Relaxed structures: LiSmSe2

Superlattices of LiSmSe2 and LiSmTe2 were built with (0001) interfaces. Each has n planes of Se and then n of Te, and n was varied. Each stands free: its atoms and lattice relaxed, so the two kinds of layer share one in-plane lattice. The two pure crystals are given unstrained, in the same structure.

LiSmTeSe (R3m), 1 + 1 superlattice, spin-polarized, relaxed in r2SCAN (VASP) (doubtful: the cells may be in different spin or electronic states, so their differences needn't come from the stated change):
{"group": "R3m", "cell": {"a": 4.321, "c": 20.202}, "sites": [["Li", "3a", 0, 0, 0.0042], ["Se", "3a", 0, 0, 0.7494], ["Sm", "3a", 0, 0, 0.4919], ["Te", "3a", 0, 0, 0.2545]]}

LiSmTe2 (R-3m), spin-polarized, relaxed in r2SCAN (VASP):
{"group": "R-3m", "cell": {"a": 4.484, "c": 20.94}, "sites": [["Li", "3a", 0, 0, 0], ["Sm", "3b", 0, 0, 0.5], ["Te", "6c", 0, 0, 0.2535]]}
